Relaxed structures: Hf2VN3

In Hf2VN3, the spins of the V atoms were started parallel, alternating in sign from one plane of V to the next, or absent. Indices refer to the conventional cell of the ordered crystal (Immm). On the cubic axes of the simpler crystal in which V and Hf aren't told apart, (001) is of the type {110} and (110) is of the type {111}. The atoms, the lattice and the sizes of the moments relaxed in each state.

Hf2VN3 (Immm), spins alternating (001) planes, relaxed in PBEsol:
{"group": "Immm", "cell": {"a": 3.115, "b": 4.405, "c": 9.274}, "sites": [["Hf", "4i", 0, 0, 0.3366], ["N", "2d", 0, 0.5, 0], ["N", "4j", 0, 0.5, 0.3363], ["V", "2a", 0, 0, 0]]}

Hf2VN3 (Immm), spins alternating (110) planes, relaxed in PBEsol:
{"group": "Immm", "cell": {"a": 3.115, "b": 4.393, "c": 9.295}, "sites": [["Hf", "4i", 0, 0, 0.3374], ["N", "2d", 0, 0.5, 0], ["N", "4j", 0, 0.5, 0.3361], ["V", "2a", 0, 0, 0]]}

Hf2VN3 (Immm), no spin, relaxed in PBEsol:
{"group": "Immm", "cell": {"a": 3.112, "b": 4.391, "c": 9.281}, "sites": [["Hf", "4i", 0, 0, 0.337], ["N", "2d", 0, 0.5, 0], ["N", "4j", 0, 0.5, 0.3359], ["V", "2a", 0, 0, 0]]}
